Relaxed structures: Cd3Hg2S4Te

Biaxial strain was applied to Cd3Hg2S4Te in the (100) plane. Positive strain is tensile. Indices refer to the conventional cell of the ordered crystal (Imm2). On the tetragonal axes of the simpler crystal in which Cd and Hg aren't told apart, (100) is of the type {100}. The atoms and the rest of the lattice relaxed, so that the only stress is the imposed one.

Cd3Hg2S4Te (Imm2), relaxed in HISS+SOC (our DFT code):
{"group": "Imm2", "cell": {"a": 4.242, "b": 4.251, "c": 29.7}, "sites": [["Cd", "2b", 0, 0.5, 0.1899], ["Cd", "2b", 0, 0.5, 0.4052], ["Cd", "2b", 0, 0.5, 0.9998], ["Hg", "2b", 0, 0.5, 0.5945], ["Hg", "2b", 0, 0.5, 0.8097], ["S", "2a", 0, 0, 0.1425], ["S", "2a", 0, 0, 0.3581], ["S", "2a", 0, 0, 0.5473], ["S", "2a", 0, 0, 0.9527], ["Te", "2a", 0, 0, 0.7504]]}

Cd3Hg2S4Te (Imm2), -3% biaxial strain in the (100) plane, relaxed in r2SCAN (our DFT code):
{"group": "Imm2", "cell": {"a": 4.16, "b": 4.426, "c": 28.874}, "sites": [["Cd", "2b", 0, 0.5, 0.1878], ["Cd", "2b", 0, 0.5, 0.4046], ["Cd", "2b", 0, 0.5, 0.9979], ["Hg", "2b", 0, 0.5, 0.5921], ["Hg", "2b", 0, 0.5, 0.8089], ["S", "2a", 0, 0, 0.1439], ["S", "2a", 0, 0, 0.3611], ["S", "2a", 0, 0, 0.5478], ["S", "2a", 0, 0, 0.9546], ["Te", "2a", 0, 0, 0.7513]]}

Cd3Hg2S4Te (Imm2), -3% biaxial strain in the (100) plane, relaxed in PBEsol (our DFT code) (doubtful: it relaxed to a cell whose proportions differ from the given one's by over 8%):
{"group": "Imm2", "cell": {"a": 4.117, "b": 4.378, "c": 28.701}, "sites": [["Cd", "2a", 0, 0, 0.1878], ["Cd", "2a", 0, 0, 0.4046], ["Cd", "2a", 0, 0, 0.998], ["Hg", "2a", 0, 0, 0.5923], ["Hg", "2a", 0, 0, 0.809], ["S", "2b", 0, 0.5, 0.144], ["S", "2b", 0, 0.5, 0.3608], ["S", "2b", 0, 0.5, 0.5478], ["S", "2b", 0, 0.5, 0.9544], ["Te", "2b", 0, 0.5, 0.7513]]}

Cd3Hg2S4Te (Imm2), -3% biaxial strain in the (100) plane, relaxed in HISS+SOC (our DFT code):
{"group": "Imm2", "cell": {"a": 4.115, "b": 4.378, "c": 28.802}, "sites": [["Cd", "2b", 0, 0.5, 0.1881], ["Cd", "2b", 0, 0.5, 0.4041], ["Cd", "2b", 0, 0.5, 0.9983], ["Hg", "2b", 0, 0.5, 0.5927], ["Hg", "2b", 0, 0.5, 0.8085], ["S", "2a", 0, 0, 0.1437], ["S", "2a", 0, 0, 0.36], ["S", "2a", 0, 0, 0.5486], ["S", "2a", 0, 0, 0.9544], ["Te", "2a", 0, 0, 0.7517]]}

Cd3Hg2S4Te (Imm2), -1.5% biaxial strain in the (100) plane, relaxed in r2SCAN (our DFT code):
{"group": "Imm2", "cell": {"a": 4.224, "b": 4.357, "c": 29.321}, "sites": [["Cd", "2a", 0, 0, 0.1888], ["Cd", "2a", 0, 0, 0.4052], ["Cd", "2a", 0, 0, 0.9987], ["Hg", "2a", 0, 0, 0.5932], ["Hg", "2a", 0, 0, 0.8095], ["S", "2b", 0, 0.5, 0.1432], ["S", "2b", 0, 0.5, 0.36], ["S", "2b", 0, 0.5, 0.547], ["S", "2b", 0, 0.5, 0.9536], ["Te", "2b", 0, 0.5, 0.7506]]}

Cd3Hg2S4Te (Imm2), -1.5% biaxial strain in the (100) plane, relaxed in PBEsol (our DFT code):
{"group": "Imm2", "cell": {"a": 4.181, "b": 4.31, "c": 29.145}, "sites": [["Cd", "2b", 0, 0.5, 0.1889], ["Cd", "2b", 0, 0.5, 0.4052], ["Cd", "2b", 0, 0.5, 0.9988], ["Hg", "2b", 0, 0.5, 0.5933], ["Hg", "2b", 0, 0.5, 0.8097], ["S", "2a", 0, 0, 0.1433], ["S", "2a", 0, 0, 0.3598], ["S", "2a", 0, 0, 0.5471], ["S", "2a", 0, 0, 0.9535], ["Te", "2a", 0, 0, 0.7506]]}

Cd3Hg2S4Te (Imm2), -1.5% biaxial strain in the (100) plane, relaxed in HISS+SOC (our DFT code):
{"group": "Imm2", "cell": {"a": 4.179, "b": 4.314, "c": 29.247}, "sites": [["Cd", "2a", 0, 0, 0.1891], ["Cd", "2a", 0, 0, 0.4047], ["Cd", "2a", 0, 0, 0.9991], ["Hg", "2a", 0, 0, 0.5936], ["Hg", "2a", 0, 0, 0.8091], ["S", "2b", 0, 0.5, 0.1431], ["S", "2b", 0, 0.5, 0.359], ["S", "2b", 0, 0.5, 0.5479], ["S", "2b", 0, 0.5, 0.9535], ["Te", "2b", 0, 0.5, 0.751]]}

Cd3Hg2S4Te (Imm2), +1.5% biaxial strain in the (100) plane, relaxed in r2SCAN (our DFT code):
{"group": "Imm2", "cell": {"a": 4.23, "b": 4.353, "c": 30.214}, "sites": [["Cd", "2b", 0, 0.5, 0.5938], ["Cd", "2b", 0, 0.5, 0.8095], ["Cd", "2b", 0, 0.5, 0.9999], ["Hg", "2b", 0, 0.5, 0.1894], ["Hg", "2b", 0, 0.5, 0.405], ["S", "2a", 0, 0, 0.1417], ["S", "2a", 0, 0, 0.3578], ["S", "2a", 0, 0, 0.5479], ["S", "2a", 0, 0, 0.9543], ["Te", "2a", 0, 0, 0.7507]]}

Cd3Hg2S4Te (Imm2), +1.5% biaxial strain in the (100) plane, relaxed in PBEsol (our DFT code):
{"group": "Imm2", "cell": {"a": 4.182, "b": 4.308, "c": 30.032}, "sites": [["Cd", "2b", 0, 0.5, 0.5937], ["Cd", "2b", 0, 0.5, 0.8095], ["Cd", "2b", 0, 0.5, 0.9999], ["Hg", "2b", 0, 0.5, 0.1892], ["Hg", "2b", 0, 0.5, 0.4049], ["S", "2a", 0, 0, 0.142], ["S", "2a", 0, 0, 0.3578], ["S", "2a", 0, 0, 0.548], ["S", "2a", 0, 0, 0.9542], ["Te", "2a", 0, 0, 0.7507]]}

Cd3Hg2S4Te (Imm2), +1.5% biaxial strain in the (100) plane, relaxed in HISS+SOC (our DFT code):
{"group": "Imm2", "cell": {"a": 4.194, "b": 4.306, "c": 30.138}, "sites": [["Cd", "2b", 0, 0.5, 0.5944], ["Cd", "2b", 0, 0.5, 0.8093], ["Cd", "2b", 0, 0.5, 0.9996], ["Hg", "2b", 0, 0.5, 0.1898], ["Hg", "2b", 0, 0.5, 0.4048], ["S", "2a", 0, 0, 0.1427], ["S", "2a", 0, 0, 0.358], ["S", "2a", 0, 0, 0.5479], ["S", "2a", 0, 0, 0.9532], ["Te", "2a", 0, 0, 0.7502]]}

Cd3Hg2S4Te (Imm2), +3% biaxial strain in the (100) plane, relaxed in r2SCAN (our DFT code):
{"group": "Imm2", "cell": {"a": 4.173, "b": 4.417, "c": 30.66}, "sites": [["Cd", "2a", 0, 0, 0.5933], ["Cd", "2a", 0, 0, 0.8089], ["Cd", "2a", 0, 0, 0.9994], ["Hg", "2a", 0, 0, 0.1889], ["Hg", "2a", 0, 0, 0.4044], ["S", "2b", 0, 0.5, 0.1424], ["S", "2b", 0, 0.5, 0.3582], ["S", "2b", 0, 0.5, 0.5485], ["S", "2b", 0, 0.5, 0.9548], ["Te", "2b", 0, 0.5, 0.7512]]}

Cd3Hg2S4Te (Imm2), +3% biaxial strain in the (100) plane, relaxed in PBEsol (our DFT code) (doubtful: it relaxed to a cell whose proportions differ from the given one's by over 8%):
{"group": "Imm2", "cell": {"a": 4.124, "b": 4.372, "c": 30.476}, "sites": [["Cd", "2a", 0, 0, 0.5933], ["Cd", "2a", 0, 0, 0.8089], ["Cd", "2a", 0, 0, 0.9994], ["Hg", "2a", 0, 0, 0.1887], ["Hg", "2a", 0, 0, 0.4043], ["S", "2b", 0, 0.5, 0.1426], ["S", "2b", 0, 0.5, 0.3583], ["S", "2b", 0, 0.5, 0.5486], ["S", "2b", 0, 0.5, 0.9547], ["Te", "2b", 0, 0.5, 0.7513]]}

Cd3Hg2S4Te (Imm2), +3% biaxial strain in the (100) plane, relaxed in N12 (VASP):
{"group": "Imm2", "cell": {"a": 4.145, "b": 4.383, "c": 30.636}, "sites": [["Cd", "2a", 0, 0, 0.5932], ["Cd", "2a", 0, 0, 0.8089], ["Cd", "2a", 0, 0, 0.9996], ["Hg", "2a", 0, 0, 0.189], ["Hg", "2a", 0, 0, 0.4047], ["S", "2b", 0, 0.5, 0.142], ["S", "2b", 0, 0.5, 0.3579], ["S", "2b", 0, 0.5, 0.5483], ["S", "2b", 0, 0.5, 0.9549], ["Te", "2b", 0, 0.5, 0.7513]]}

Cd3Hg2S4Te (Imm2), +3% biaxial strain in the (100) plane, relaxed in HISS+SOC (our DFT code):
{"group": "Imm2", "cell": {"a": 4.144, "b": 4.37, "c": 30.584}, "sites": [["Cd", "2b", 0, 0.5, 0.5941], ["Cd", "2b", 0, 0.5, 0.8086], ["Cd", "2b", 0, 0.5, 0.9992], ["Hg", "2b", 0, 0.5, 0.1896], ["Hg", "2b", 0, 0.5, 0.4042], ["S", "2a", 0, 0, 0.1433], ["S", "2a", 0, 0, 0.3583], ["S", "2a", 0, 0, 0.5484], ["S", "2a", 0, 0, 0.9536], ["Te", "2a", 0, 0, 0.7506]]}

Cd3Hg2S4Te (Imm2), +3% biaxial strain in the (100) plane, relaxed in LDA (CP2K):
{"group": "Imm2", "cell": {"a": 4.101, "b": 4.349, "c": 30.281}, "sites": [["Cd", "2a", 0, 0, 0.5935], ["Cd", "2a", 0, 0, 0.8088], ["Cd", "2a", 0, 0, 0.9991], ["Hg", "2a", 0, 0, 0.1887], ["Hg", "2a", 0, 0, 0.4041], ["S", "2b", 0, 0.5, 0.1431], ["S", "2b", 0, 0.5, 0.3585], ["S", "2b", 0, 0.5, 0.5487], ["S", "2b", 0, 0.5, 0.9543], ["Te", "2b", 0, 0.5, 0.7514]]}

Cd3Hg2S4Te (Imm2), +3% biaxial strain in the (100) plane, other dimensions held, relaxed in r2SCAN (our DFT code):
{"group": "Imm2", "cell": {"a": 4.292, "b": 4.417, "c": 30.66}, "sites": [["Cd", "2a", 0, 0, 0], ["Cd", "2a", 0, 0, 0.5939], ["Cd", "2a", 0, 0, 0.8095], ["Hg", "2a", 0, 0, 0.1897], ["Hg", "2a", 0, 0, 0.4052], ["S", "2b", 0, 0.5, 0.1416], ["S", "2b", 0, 0.5, 0.3577], ["S", "2b", 0, 0.5, 0.5478], ["S", "2b", 0, 0.5, 0.9541], ["Te", "2b", 0, 0.5, 0.7506]]}

Cd3Hg2S4Te (Imm2), +3% biaxial strain in the (100) plane, other dimensions held, relaxed in PBEsol (our DFT code):
{"group": "Imm2", "cell": {"a": 4.244, "b": 4.372, "c": 30.476}, "sites": [["Cd", "2a", 0, 0, 0.5938], ["Cd", "2a", 0, 0, 0.8095], ["Cd", "2a", 0, 0, 0], ["Hg", "2a", 0, 0, 0.1894], ["Hg", "2a", 0, 0, 0.4051], ["S", "2b", 0, 0.5, 0.1419], ["S", "2b", 0, 0.5, 0.3577], ["S", "2b", 0, 0.5, 0.5479], ["S", "2b", 0, 0.5, 0.9541], ["Te", "2b", 0, 0.5, 0.7506]]}

Cd3Hg2S4Te (Imm2), +3% biaxial strain in the (100) plane, other dimensions held, relaxed in HISS+SOC (our DFT code):
{"group": "Imm2", "cell": {"a": 4.252, "b": 4.37, "c": 30.584}, "sites": [["Cd", "2b", 0, 0.5, 0.5945], ["Cd", "2b", 0, 0.5, 0.8093], ["Cd", "2b", 0, 0.5, 0.9997], ["Hg", "2b", 0, 0.5, 0.1901], ["Hg", "2b", 0, 0.5, 0.4049], ["S", "2a", 0, 0, 0.1427], ["S", "2a", 0, 0, 0.3578], ["S", "2a", 0, 0, 0.5478], ["S", "2a", 0, 0, 0.953], ["Te", "2a", 0, 0, 0.7501]]}
